Relaxed structures: Cd5Hg3Se2Te6

In Cd5Hg3Se2Te6, one Te atom in 12 (site 2 of 4) was replaced by P, Br or Sb. All runs used one cell of 32 atoms, in which the atoms and the lattice relaxed.

Cd5Hg3Se2Te6 (Pmm2), relaxed in r2SCAN (our DFT code):
{"group": "Pmm2", "cell": {"a": 4.583, "b": 18.37, "c": 6.414}, "sites": [["Cd", "1a", 0, 0, 0.9901], ["Cd", "2g", 0, 0.2382, 0.9912], ["Cd", "2h", 0.5, 0.3727, 0.4961], ["Hg", "1b", 0, 0.5, 0.9919], ["Hg", "2h", 0.5, 0.1231, 0.5186], ["Se", "2g", 0, 0.1199, 0.7513], ["Te", "1c", 0.5, 0, 0.2509], ["Te", "1d", 0.5, 0.5, 0.2504], ["Te", "2g", 0, 0.3696, 0.752], ["Te", "2h", 0.5, 0.2448, 0.2492]]}

Cd5Hg3Se2Te6 (Pmm2), relaxed in PBEsol (our DFT code):
{"group": "Pmm2", "cell": {"a": 4.524, "b": 18.222, "c": 6.37}, "sites": [["Cd", "1a", 0, 0, 0.9912], ["Cd", "2g", 0, 0.2384, 0.991], ["Cd", "2h", 0.5, 0.3724, 0.4934], ["Hg", "1b", 0, 0.5, 0.9891], ["Hg", "2h", 0.5, 0.1227, 0.5209], ["Se", "2g", 0, 0.1199, 0.7522], ["Te", "1c", 0.5, 0, 0.252], ["Te", "1d", 0.5, 0.5, 0.25], ["Te", "2g", 0, 0.3697, 0.7516], ["Te", "2h", 0.5, 0.2446, 0.2498]]}

Cd5Hg3Se2Te6 (Pmm2), relaxed in vdW-DF3-opt2 (Quantum ESPRESSO):
{"group": "Pmm2", "cell": {"a": 4.58, "b": 18.441, "c": 6.442}, "sites": [["Cd", "1a", 0, 0, 0.9918], ["Cd", "2g", 0, 0.2379, 0.9912], ["Cd", "2h", 0.5, 0.3725, 0.4933], ["Hg", "1b", 0, 0.5, 0.9876], ["Hg", "2h", 0.5, 0.1229, 0.5216], ["Se", "2g", 0, 0.1197, 0.753], ["Te", "1c", 0.5, 0, 0.2516], ["Te", "1d", 0.5, 0.5, 0.2504], ["Te", "2g", 0, 0.3692, 0.7511], ["Te", "2h", 0.5, 0.2448, 0.2492]]}

P substituting for Te (site 2 of 4) in Cd5Hg3Se2Te6 (Pmm2), 1 in 12, relaxed in r2SCAN (our DFT code):
32
Lattice="-4.5471 0.0152 -6.3565 4.5471 0.0152 -6.3565 0 -18.2551 0.0428" pbc="T T T"
Hg 0 -9.021 -12.648
Cd -2.25 -11.399 -9.503
Cd 2.25 -11.399 -9.503
Hg -2.268 -16.007 -9.386
Hg 2.268 -16.007 -9.386
Cd -2.086 -6.816 -9.413
Cd 2.086 -6.816 -9.413
Hg -2.261 -2.315 -9.433
Hg 2.261 -2.315 -9.433
P 0 -6.656 -8.012
Se 0 -16.032 -7.879
Se 0 -2.245 -7.923
Te 0 -11.333 -7.822
Hg 0 -8.617 -6.561
Cd 0 -4.578 -6.563
Cd 0 -13.802 -6.405
Cd 0 -0.016 -6.438
Te -2.237 -4.555 -4.781
Te 2.237 -4.555 -4.781
Te -2.274 -0.032 -4.758
Te 2.274 -0.032 -4.758
Te -2.272 -13.767 -4.719
Te 2.272 -13.767 -4.719
Te -2.203 -9.094 -4.743
Te 2.203 -9.094 -4.743
Te 0 -6.772 -1.606
Se 0 -2.233 -1.583
Se 0 -16.07 -1.536
Te 0 -11.463 -1.514
Cd 0 -0.03 -0.081
Cd 0 -13.881 -0.028
Cd 0 -4.4 -0.026

P substituting for Te (site 2 of 4) in Cd5Hg3Se2Te6 (Pmm2), 1 in 12, relaxed in PBEsol (our DFT code):
32
Lattice="-4.5023 0.0153 -6.2898 4.5023 0.0153 -6.2898 0 -18.0873 0.0432" pbc="T T T"
Hg 0 -8.94 -12.521
Cd -2.229 -11.287 -9.41
Cd 2.229 -11.287 -9.41
Hg -2.246 -15.856 -9.282
Hg 2.246 -15.856 -9.282
Cd -2.065 -6.749 -9.316
Cd 2.065 -6.749 -9.316
Hg -2.24 -2.291 -9.33
Hg 2.24 -2.291 -9.33
P 0 -6.605 -7.923
Se 0 -15.881 -7.795
Se 0 -2.229 -7.838
Te 0 -11.226 -7.741
Hg 0 -8.574 -6.496
Cd 0 -4.544 -6.491
Cd 0 -0.016 -6.368
Cd 0 -13.669 -6.332
Te -2.251 -13.635 -4.668
Te 2.251 -13.635 -4.668
Te -2.18 -9.005 -4.696
Te 2.18 -9.005 -4.696
Te -2.213 -4.514 -4.73
Te 2.213 -4.514 -4.73
Te -2.251 -0.031 -4.706
Te 2.251 -0.031 -4.706
Te 0 -6.71 -1.596
Se 0 -2.215 -1.567
Se 0 -15.92 -1.519
Te 0 -11.353 -1.5
Cd 0 -0.031 -0.075
Cd 0 -13.746 -0.027
Cd 0 -4.368 -0.024

Br substituting for Te (site 2 of 4) in Cd5Hg3Se2Te6 (Pmm2), 1 in 12, relaxed in r2SCAN (our DFT code):
32
Lattice="-4.6343 0.0124 -6.4047 4.6343 0.0124 -6.4047 0 -18.406 0.0346" pbc="T T T"
Hg -2.32 -16.134 -9.418
Hg 2.32 -16.134 -9.418
Hg -2.338 -2.135 -9.448
Hg 2.338 -2.135 -9.448
Br 0 -6.589 -8.102
Se 0 -2.201 -8.051
Se 0 -16.216 -7.997
Te 0 -11.672 -7.976
Cd 0 -0.008 -6.492
Cd 0 -14.095 -6.419
Cd 0 -4.25 -6.408
Hg 0 -9.762 -5.917
Te -2.311 -18.369 -4.822
Te 2.311 -18.369 -4.822
Te -2.32 -13.898 -4.804
Te 2.32 -13.898 -4.804
Te -2.323 -4.453 -4.837
Te 2.323 -4.453 -4.837
Te -2.45 -9.148 -4.736
Te 2.45 -9.148 -4.736
Cd -2.251 -6.759 -3.257
Cd 2.251 -6.759 -3.257
Cd -2.344 -11.558 -3.22
Cd 2.344 -11.558 -3.22
Se 0 -16.196 -1.586
Te 0 -11.655 -1.642
Te 0 -6.787 -1.571
Se 0 -2.193 -1.607
Hg 0 -9.284 -0.173
Cd 0 -4.335 -0.056
Cd 0 -18.39 -0.034
Cd 0 -14.06 -0.013

Br substituting for Te (site 2 of 4) in Cd5Hg3Se2Te6 (Pmm2), 1 in 12, relaxed in PBEsol (our DFT code):
32
Lattice="-4.5819 0.0133 -6.3448 4.5819 0.0133 -6.3448 0 -18.2486 0.0371" pbc="T T T"
Hg -2.312 -2.127 -9.376
Hg 2.312 -2.127 -9.376
Hg -2.293 -15.99 -9.328
Hg 2.293 -15.99 -9.328
Br 0 -6.531 -8.021
Se 0 -2.179 -7.983
Se 0 -16.076 -7.917
Te 0 -11.576 -7.899
Cd 0 -13.97 -6.353
Cd 0 -4.219 -6.359
Cd 0 -0.009 -6.429
Hg 0 -9.678 -5.866
Te -2.285 -18.208 -4.769
Te 2.285 -18.208 -4.769
Te -2.294 -13.778 -4.752
Te 2.294 -13.778 -4.752
Te -2.298 -4.414 -4.793
Te 2.298 -4.414 -4.793
Te -2.424 -9.07 -4.685
Te 2.424 -9.07 -4.685
Cd -2.313 -11.457 -3.187
Cd 2.313 -11.457 -3.187
Cd -2.233 -6.699 -3.22
Cd 2.233 -6.699 -3.22
Se 0 -16.058 -1.567
Te 0 -11.555 -1.616
Te 0 -6.731 -1.551
Se 0 -2.173 -1.599
Hg 0 -9.198 -0.164
Cd 0 -4.3 -0.062
Cd 0 -18.235 -0.029
Cd 0 -13.935 -0.011

Br substituting for Te (site 2 of 4) in Cd5Hg3Se2Te6 (Pmm2), 1 in 12, relaxed in vdW-DF3-opt2 (Quantum ESPRESSO):
32
Lattice="-4.6373 0.0018 -6.414 4.6373 0.0018 -6.414 0 -18.4388 0.0042" pbc="T T T"
Hg -2.336 -2.144 -9.468
Hg 2.336 -2.144 -9.468
Hg -2.318 -16.149 -9.443
Hg 2.318 -16.149 -9.443
Br 0 -6.698 -8.057
Se 0 -2.249 -8.053
Se 0 -16.267 -8.02
Te 0 -11.692 -8.025
Cd 0 -14.121 -6.46
Cd 0 -0.051 -6.494
Cd 0 -4.309 -6.399
Hg 0 -9.688 -6.027
Te -2.312 -18.389 -4.854
Te 2.312 -18.389 -4.854
Te -2.321 -13.914 -4.843
Te 2.321 -13.914 -4.843
Te -2.455 -9.152 -4.778
Te 2.455 -9.152 -4.778
Te -2.337 -4.469 -4.832
Te 2.337 -4.469 -4.832
Cd -2.347 -11.559 -3.269
Cd 2.347 -11.559 -3.269
Cd -2.265 -6.782 -3.248
Cd 2.265 -6.782 -3.248
Te 0 -11.716 -1.692
Se 0 -16.245 -1.609
Te 0 -6.808 -1.571
Se 0 -2.206 -1.611
Hg 0 -9.342 -0.225
Cd 0 -4.355 -0.062
Cd 0 -0.008 -0.057
Cd 0 -14.106 -0.036

Sb substituting for Te (site 2 of 4) in Cd5Hg3Se2Te6 (Pmm2), 1 in 12, spin-polarized, relaxed in r2SCAN (our DFT code):
32
Lattice="-4.582 0.0168 -6.3691 4.582 0.0168 -6.3691 0 -18.4405 0.0476" pbc="T T T"
Hg 0 -9.189 -12.633
Cd -2.29 -11.543 -9.519
Cd 2.29 -11.543 -9.519
Hg -2.295 -16.158 -9.391
Hg 2.295 -16.158 -9.391
Hg -2.299 -2.282 -9.444
Hg 2.299 -2.282 -9.444
Sb 0 -6.687 -8.034
Se 0 -2.139 -7.963
Se 0 -16.187 -7.903
Te 0 -11.584 -7.872
Hg 0 -8.984 -6.639
Cd 0 -4.35 -6.502
Cd 0 -18.382 -6.381
Cd 0 -14.011 -6.371
Te -2.212 -9.242 -4.756
Te 2.212 -9.242 -4.756
Te -2.258 -4.544 -4.777
Te 2.258 -4.544 -4.777
Te -2.29 -0.007 -4.763
Te 2.29 -0.007 -4.763
Te -2.294 -13.92 -4.72
Te 2.294 -13.92 -4.72
Cd -2.266 -6.91 -3.185
Cd 2.266 -6.91 -3.185
Se 0 -2.237 -1.566
Se 0 -16.238 -1.526
Te 0 -11.611 -1.506
Te 0 -6.855 -1.514
Cd 0 -0.014 -0.065
Cd 0 -14.043 -0.015
Cd 0 -4.415 -0.022

Sb substituting for Te (site 2 of 4) in Cd5Hg3Se2Te6 (Pmm2), 1 in 12, spin-polarized, relaxed in PBEsol (our DFT code):
32
Lattice="-4.5435 0.0129 -6.3112 4.5435 0.0129 -6.3112 0 -18.241 0.0364" pbc="T T T"
Hg 0 -9.094 -12.558
Cd -2.268 -11.424 -9.447
Cd 2.268 -11.424 -9.447
Hg -2.276 -15.989 -9.299
Hg 2.276 -15.989 -9.299
Hg -2.28 -2.256 -9.347
Hg 2.28 -2.256 -9.347
Sb 0 -6.634 -7.96
Se 0 -2.124 -7.895
Se 0 -16.017 -7.842
Te 0 -11.459 -7.813
Hg 0 -8.912 -6.543
Cd 0 -4.318 -6.445
Cd 0 -18.193 -6.326
Cd 0 -13.858 -6.322
Te -2.274 -13.773 -4.688
Te 2.274 -13.773 -4.688
Te -2.204 -9.142 -4.724
Te 2.204 -9.142 -4.724
Te -2.237 -4.493 -4.738
Te 2.237 -4.493 -4.738
Te -2.271 -0.005 -4.719
Te 2.271 -0.005 -4.719
Cd -2.252 -6.831 -3.168
Cd 2.252 -6.831 -3.168
Se 0 -2.217 -1.555
Se 0 -16.061 -1.522
Te 0 -11.486 -1.51
Te 0 -6.778 -1.519
Cd 0 -0.018 -0.057
Cd 0 -13.885 -0.02
Cd 0 -4.375 -0.018
